Relaxed structures: GeSi3O8

In GeSi3O8, every Ge atom was replaced by C or Sn. Each began in the structure of GeSi3O8, and the atoms and the lattice relaxed within its symmetry.

SnSi3O8 (Cmmm), relaxed in PBEsol (VASP):
{"group": "Cmmm", "cell": {"a": 6.04, "b": 6.222, "c": 5.673}, "sites": [["O", "4i", 0, 0.3253, 0], ["O", "4j", 0, 0.3055, 0.5], ["O", "8o", 0.2044, 0, 0.2774], ["Si", "2d", 0, 0, 0.5], ["Si", "4l", 0, 0.5, 0.2612], ["Sn", "2a", 0, 0, 0]]}

SnSi3O8 (Cmmm), held on the lattice of GeSi3O8, relaxed in PBEsol (VASP):
{"group": "Cmmm", "cell": {"a": 5.987, "b": 6.033, "c": 5.474}, "sites": [["O", "4i", 0, 0.3244, 0], ["O", "4j", 0, 0.3022, 0.5], ["O", "8o", 0.2071, 0, 0.2774], ["Si", "2d", 0, 0, 0.5], ["Si", "4l", 0, 0.5, 0.2602], ["Sn", "2a", 0, 0, 0]]}
